Relaxed structures: Si7C4Ge3

One point defect at a time was put into Si7C4Ge3: C vacancy (site 2 of 4); Si vacancy (site 6 of 7); Li interstitial. The perfect cell has 28 atoms. Its lattice was held, and the atoms relaxed.

A neutral C vacancy (site 2 of 4) in Si7C4Ge3 (P1), 28-atom cell, relaxed in r2SCAN:
27
Lattice="0.9595 3.376 -4.7277 0.9598 -3.3762 -4.7278 -11.4627 -1.6876 -4.7656" pbc="T T T"
Si -7.714 -1.69 -12.83
C -1.555 -0.019 -9.959
Si -6.829 0.014 -9.8
Ge 1.745 -0.008 -9.342
C -7.013 -1.689 -9.064
Si -3.316 0.153 -9.127
Si -0.464 -0.024 -8.412
Si -8.687 -1.685 -8.345
C -3.581 1.69 -7.99
Si -4.043 -1.69 -7.784
Si -5.449 1.686 -7.496
C -0.708 -1.698 -7.378
C -0.722 1.701 -7.409
Ge -9.358 -3.278 -6.796
Ge -9.348 -0.098 -6.788
Si -2.386 1.692 -6.412
Ge -5.709 -3.063 -6.261
Si -2.305 -1.691 -6.263
Ge -5.716 -0.325 -6.273
Si 0.779 -1.704 -6.214
Si 0.76 1.707 -6.239
C -2.536 0.024 -5.246
Si -7.785 -0.017 -5.069
Ge 0.726 0.011 -4.678
Si -4.29 -0.153 -4.41
C -7.85 -1.688 -4.044
Si -1.45 0.026 -3.704

A neutral C vacancy (site 2 of 4) in Si7C4Ge3 (P1), 28-atom cell, relaxed in PBEsol:
27
Lattice="0.9639 3.2859 -4.7328 0.9641 -3.286 -4.7328 -11.583 -1.6427 -4.7846" pbc="T T T"
Si -7.78 -1.649 -12.872
C -1.585 -0.023 -9.988
Si -6.884 0.016 -9.811
Ge 1.734 -0.011 -9.303
Si -3.347 0.141 -9.153
C -7.053 -1.644 -9.019
C -6.943 1.641 -8.776
Si -8.77 -1.64 -8.406
Si -0.514 -0.022 -8.428
C -3.609 1.646 -7.999
Si -4.094 -1.645 -7.807
Si -5.476 1.641 -7.53
C -0.752 -1.651 -7.392
C -0.767 1.656 -7.431
Ge -9.468 -3.171 -6.775
Ge -9.458 -0.118 -6.763
Si -2.427 1.648 -6.425
Ge -5.768 -2.959 -6.278
Si 0.76 -1.67 -6.262
Si -2.35 -1.645 -6.284
Ge -5.775 -0.338 -6.29
Si 0.743 1.673 -6.295
C -2.568 0.029 -5.27
Si -7.843 -0.021 -5.073
Ge 0.711 0.015 -4.658
Si -4.325 -0.141 -4.431
Si -1.5 0.026 -3.717

A neutral Si vacancy (site 6 of 7) in Si7C4Ge3 (P1), 28-atom cell, relaxed in r2SCAN (doubtful: the cell, or its vacuum, may be too small for this result):
27
Lattice="0.9595 3.376 -4.7277 0.9598 -3.3762 -4.7278 -11.4627 -1.6876 -4.7656" pbc="T T T"
Si -7.639 -1.723 -12.894
Si -6.822 -0.007 -9.823
C -1.568 -0.849 -9.747
Ge 1.826 -0.051 -9.389
Si -3.22 -0.164 -9.082
C -6.972 -1.675 -8.85
Si -0.36 -0.19 -8.435
C -3.865 -1.68 -8.269
Si -8.711 -1.65 -8.196
Si -5.529 -1.678 -7.653
Si -5.324 1.677 -7.628
C -0.373 -1.693 -7.382
Ge -9.332 -3.376 -6.822
Ge -9.272 0.001 -6.724
Si -2.273 1.684 -6.669
Si 0.799 1.69 -6.353
Si 0.895 -1.693 -6.17
Ge -5.699 -3.361 -6.095
Ge -5.674 -0.017 -6.07
Si -7.737 0.006 -5.048
C -2.532 0.856 -5.017
Ge 0.803 0.05 -4.689
Si -4.174 0.174 -4.34
C -7.779 -1.7 -4.096
Si -1.335 0.184 -3.709
C -4.434 -1.689 -3.424
C -1.577 -1.688 -2.865

A neutral Si vacancy (site 6 of 7) in Si7C4Ge3 (P1), 28-atom cell, relaxed in PBEsol (doubtful: the cell, or its vacuum, may be too small for this result):
27
Lattice="0.9639 3.2859 -4.7328 0.9641 -3.286 -4.7328 -11.583 -1.6427 -4.7846" pbc="T T T"
Si -6.883 0.003 -9.87
C -1.594 -0.828 -9.753
Ge 1.824 -0.071 -9.344
Si -3.249 -0.138 -9.091
C -7.041 -1.623 -8.888
Si -0.4 -0.176 -8.425
Si -8.789 -1.582 -8.27
C -3.893 -1.634 -8.269
Si -8.659 1.59 -8.217
Si -5.578 -1.626 -7.724
Si -5.356 1.629 -7.662
C -0.462 -1.654 -7.349
Ge -9.442 -3.276 -6.839
Ge -9.416 -0.007 -6.712
Si -2.301 1.636 -6.682
Si 0.794 1.655 -6.391
Si 0.848 -1.661 -6.179
Ge -5.739 -3.247 -6.105
Ge -5.723 -0.035 -6.071
Si -7.813 0.003 -5.079
C -2.566 0.83 -5.02
Ge 0.789 0.067 -4.666
Si -4.211 0.145 -4.34
C -7.83 -1.655 -4.103
Si -1.378 0.162 -3.702
C -4.458 -1.645 -3.437
C -1.608 -1.646 -2.88

A neutral Li interstitial in Si7C4Ge3 (P1), 28-atom cell, relaxed in r2SCAN:
29
Lattice="0.9595 3.376 -4.7277 0.9598 -3.3762 -4.7278 -11.4627 -1.6876 -4.7656" pbc="T T T"
Si -7.819 -1.687 -12.97
Li -6.426 -1.689 -11.149
C -1.528 0.002 -10.112
Si -6.823 0.079 -9.692
Ge 1.696 0.001 -9.485
Si -3.172 0 -9.082
C -6.838 -1.689 -8.835
C -6.88 1.688 -8.683
Si -0.432 0.002 -8.524
Si -8.633 -1.688 -8.184
C -3.485 -1.688 -8.068
C -3.462 1.688 -8.044
Si -5.355 -1.688 -7.597
C -0.642 -1.686 -7.494
Si -5.294 1.69 -7.513
C -0.635 1.686 -7.488
Ge -9.306 -3.351 -6.765
Ge -9.309 -0.024 -6.766
Si -2.305 -1.689 -6.503
Si -2.29 1.688 -6.487
Si 0.803 -1.67 -6.275
Si 0.809 1.669 -6.273
Ge -5.698 -3.32 -6.05
Ge -5.69 -0.054 -6.049
C -2.471 -0.002 -5.378
Si -7.778 -0.08 -4.966
Ge 0.831 -0.001 -4.704
Si -4.12 0 -4.353
Si -1.352 -0.002 -3.801

A neutral Li interstitial in Si7C4Ge3 (P1), 28-atom cell, relaxed in PBEsol:
29
Lattice="0.9639 3.2859 -4.7328 0.9641 -3.286 -4.7328 -11.583 -1.6427 -4.7846" pbc="T T T"
Si -7.899 -1.645 -13.1
Ge -8.462 0.01 -11.485
Li -6.482 -1.647 -11.272
C -1.57 0.005 -10.122
Si -6.897 0.075 -9.717
Ge 1.651 0.003 -9.444
Si -3.2 0.005 -9.085
C -6.902 -1.644 -8.844
C -6.927 1.643 -8.675
Si -0.491 0.004 -8.53
Si -8.716 -1.65 -8.247
C -3.507 -1.642 -8.071
C -3.471 1.644 -8.039
Si -5.385 -1.642 -7.662
Si -5.313 1.646 -7.564
C -0.691 -1.641 -7.496
C -0.678 1.643 -7.485
Ge -9.429 -0.018 -6.758
Si -2.346 -1.643 -6.496
Si -2.325 1.646 -6.477
Si 0.79 -1.616 -6.327
Si 0.802 1.618 -6.32
Ge -5.752 -3.217 -6.031
Ge -5.735 -0.064 -6.027
C -2.503 -0.002 -5.38
Si -7.854 -0.078 -4.987
Ge 0.811 -0.001 -4.647
Si -4.142 -0.002 -4.348
Si -1.401 -0.002 -3.798
